Relaxed structures: Mn3Fe4

Films of Mn3Fe4 with (11-20) faces were cut to different thicknesses. Each has the bulk's composition, and bare surfaces. Indices refer to the conventional cell of the ordered crystal (R3m). On the cubic axes of the simpler crystal in which Mn and Fe aren't told apart, (11-20) is of the type {110}. The in-plane lattice was held at the bulk's, and all atoms relaxed.

Mn3Fe4 (R3m), spin-polarized, not the ground state, relaxed in r2SCAN (doubtful):
{"group": "R3m", "cell": {"a": 2.66, "c": 45.724}, "sites": [["Fe", "3a", 0, 0, 0.0003], ["Fe", "3a", 0, 0, 0.1417], ["Fe", "3a", 0, 0, 0.2879], ["Fe", "3a", 0, 0, 0.713], ["Mn", "3a", 0, 0, 0.427], ["Mn", "3a", 0, 0, 0.5744], ["Mn", "3a", 0, 0, 0.8557]]}

The (11-20) surface of Mn3Fe4 (R3m), 4.9 Å film, spin-polarized, not the ground state, relaxed in PBEsol (doubtful):
28
Lattice="13.9769 -0.0005 0 -0.4211 4.1818 0 0 0 16.6412" pbc="T T F"
Fe 1.806 0.751 6.422
Fe -0.184 2.197 6.359
Mn 9.93 0.271 6.531
Mn 5.699 2.458 6.485
Fe 11.761 3.539 6.47
Mn 3.591 3.988 6.472
Fe 7.842 1.444 6.598
Mn 5.963 0.371 7.611
Mn 3.759 1.82 7.586
Mn 9.767 2.416 7.614
Fe 1.703 2.875 7.65
Fe 0.013 0.104 7.677
Fe 11.86 1.432 7.662
Fe 7.612 3.512 7.766
Fe 7.823 1.421 8.875
Mn 9.978 0.325 9.027
Fe 1.913 0.785 8.992
Fe -0.197 2.195 8.965
Mn 5.753 2.462 9.03
Fe 11.65 3.523 8.98
Mn 3.549 3.911 9.055
Fe 7.632 3.535 10.043
Mn 9.719 2.362 10.11
Mn 5.909 0.368 10.156
Fe 11.972 1.448 10.171
Mn 3.801 1.897 10.169
Fe 1.596 2.841 10.219
Fe 0.027 0.106 10.282

The (11-20) surface of Mn3Fe4 (R3m), 4.9 Å film, spin-polarized, not the ground state, relaxed in r2SCAN (doubtful):
28
Lattice="14.9992 -0.0255 0 -0.4594 4.5621 0 0 0 16.6412" pbc="T T F"
Mn 6.237 2.872 6.129
Mn 3.734 4.366 6.131
Mn 10.715 0.201 6.194
Fe 1.89 1.126 6.538
Fe 8.441 1.502 6.519
Fe 14.756 2.293 6.513
Fe 12.631 3.495 6.565
Mn 6.406 0.54 7.639
Fe 12.744 1.149 7.623
Mn 3.988 2.143 7.644
Fe 1.76 3.484 7.627
Fe 8.216 3.788 7.632
Fe 14.985 0.026 7.692
Mn 10.505 2.465 7.675
Fe 14.755 2.307 8.95
Mn 10.735 0.184 8.967
Fe 1.99 1.203 9.014
Fe 8.445 1.507 9.009
Mn 6.176 2.821 9.002
Fe 12.515 3.43 9.018
Mn 3.759 4.424 8.997
Fe 14.985 0.012 10.129
Fe 12.86 1.214 10.076
Fe 1.66 3.407 10.103
Fe 8.211 3.783 10.122
Mn 10.486 2.482 10.447
Mn 6.467 0.591 10.512
Mn 3.964 2.085 10.51

The (11-20) surface of Mn3Fe4 (R3m), 6.1 Å film, spin-polarized, not the ground state, relaxed in PBEsol (doubtful):
35
Lattice="13.9769 -0.0005 0 -0.4211 4.1818 0 0 0 17.8549" pbc="T T F"
Mn 9.964 0.236 6.491
Fe 1.855 0.919 6.516
Fe 7.851 1.472 6.536
Fe 13.756 2.095 6.526
Mn 5.737 2.666 6.49
Fe 11.7 3.272 6.516
Mn 3.574 3.974 6.5
Fe 13.974 0.006 7.694
Mn 5.95 0.563 7.683
Fe 11.868 1.176 7.724
Mn 3.774 1.871 7.676
Mn 9.766 2.345 7.671
Fe 1.677 3.018 7.725
Fe 7.632 3.567 7.736
Mn 9.982 0.266 8.927
Fe 1.912 0.95 8.927
Fe 7.854 1.478 8.927
Fe 13.754 2.093 8.927
Mn 5.734 2.67 8.927
Fe 11.633 3.25 8.927
Mn 3.564 3.926 8.927
Fe 11.868 1.176 10.131
Fe 1.677 3.018 10.13
Fe 7.632 3.567 10.119
Fe 13.974 0.006 10.161
Mn 5.95 0.563 10.172
Mn 3.774 1.871 10.179
Mn 9.766 2.345 10.184
Fe 1.855 0.919 11.339
Fe 7.851 1.472 11.319
Fe 13.756 2.095 11.329
Fe 11.7 3.272 11.339
Mn 9.964 0.236 11.364
Mn 5.737 2.666 11.365
Mn 3.574 3.974 11.355

The (11-20) surface of Mn3Fe4 (R3m), 6.1 Å film, spin-polarized, not the ground state, relaxed in r2SCAN (doubtful):
35
Lattice="14.9992 -0.0255 0 -0.4594 4.5621 0 0 0 17.8549" pbc="T T F"
Mn 6.254 2.919 6.04
Mn 10.718 0.137 6.117
Mn 3.702 4.401 6.055
Fe 8.45 1.502 6.434
Fe 1.887 1.171 6.462
Fe 14.752 2.292 6.509
Fe 12.62 3.447 6.475
Mn 6.396 0.577 7.521
Mn 3.988 2.173 7.524
Mn 10.519 2.42 7.55
Fe 12.766 1.061 7.619
Fe 1.739 3.542 7.61
Fe 8.215 3.795 7.583
Fe 14.985 0.015 7.657
Mn 10.737 0.132 8.927
Fe 1.961 1.293 8.927
Fe 8.45 1.51 8.927
Fe 14.761 2.293 8.927
Mn 6.197 2.844 8.927
Fe 12.562 3.311 8.927
Mn 3.75 4.476 8.927
Fe 14.985 0.015 10.198
Fe 12.766 1.061 10.236
Fe 1.739 3.542 10.245
Mn 6.396 0.577 10.333
Mn 3.988 2.173 10.331
Mn 10.519 2.42 10.305
Fe 8.215 3.795 10.272
Fe 14.752 2.292 11.346
Fe 1.887 1.171 11.393
Fe 8.45 1.502 11.421
Fe 12.62 3.447 11.38
Mn 10.718 0.137 11.738
Mn 6.254 2.919 11.815
Mn 3.702 4.401 11.8
